Sc2S2Se (R3m)

Sc2S2Se was built from Sb2S2Se (R3m; itself made from Sb2SeTe2 by substitution) by replacing Sb by Sc.

The geometry is from rev-vdW-DF2 (VASP, 450 eV cutoff) under symmetry constraints. Single-point runs followed with G0W0@r2SCAN (VASP). Values from the machine-learned potential PET-OMAD-S+D3(BJ) follow a separate relaxation.

Computing times, on virtual CPUs of a shared Intel Xeon server
Method | k-points | One run
rev-vdW-DF2 (VASP) | 8×8×8 | 1.7 min on 1 CPU
r2SCAN+D3(BJ) (VASP) | 8×8×8 | 2.1 min on 1 CPU
v2-sregTM (VASP) | 8×8×8 | 1.9 min on 1 CPU
B1WC (VASP) | 4×4×4 | 2.5 min on 8 CPUs
HSE06+D3(BJ) (VASP) | 4×4×4 | 3.4 min on 16 CPUs
G0W0@r2SCAN (VASP) | 5×5×5 | 36 min on 16 CPUs
PET-OMAD-S+D3(BJ) | n/a | under 1 s on 1 CPU
One run is the wall time to compute the 5-atom cell from scratch, at fixed geometry with those k-points, plus any analysis of its bands, orbitals and charges, which differs between methods. Semilocal runs correct the energies, forces and stresses of HSE06+D3(BJ) (VASP) for a coarse k-mesh, and a single run's time leaves them out.

The G0W0@r2SCAN k-mesh misses a band edge, which was reached by a step of 0.15 eV along the rev-vdW-DF2 bands. The formation energy's elemental references include the S8 molecule.

Property | Method and value
Band gap (eV) | rev-vdW-DF2 gives 1.18, G0W0@r2SCAN gives 2.49
Formation energy (eV/atom) | rev-vdW-DF2 gives −1.915, PET-OMAD-S+D3(BJ) gives −1.922
Volume per atom (Å³) | rev-vdW-DF2 gives 21.81, PET-OMAD-S+D3(BJ) gives 20.03
Bulk modulus (GPa) | rev-vdW-DF2 gives 39, PET-OMAD-S+D3(BJ) gives 48

In rev-vdW-DF2 the gap is indirect; the valence edge is mainly S p and Se p; the conduction edge is mainly Sc d. Local-orbital vdW-DF in the program SIESTA disagrees on the volume per atom, giving 24.05 Å³. QSGW in the program VASP has no result, as its cycles of GW didn't settle.

At 0 K, rev-vdW-DF2 finds no imaginary vibration at the zone centre.

{"space_group": "R3m (No. 160, hexagonal axes)", "abc_angstrom": [3.738, 3.738, 27.034], "angles": [90, 90, 120], "sites": [["S", "3a", 0, 0, 0.2248], ["S", "3a", 0, 0, 0.9987], ["Se", "3a", 0, 0, 0.7797], ["Sc", "3a", 0, 0, 0.6033], ["Sc", "3a", 0, 0, 0.3935]]}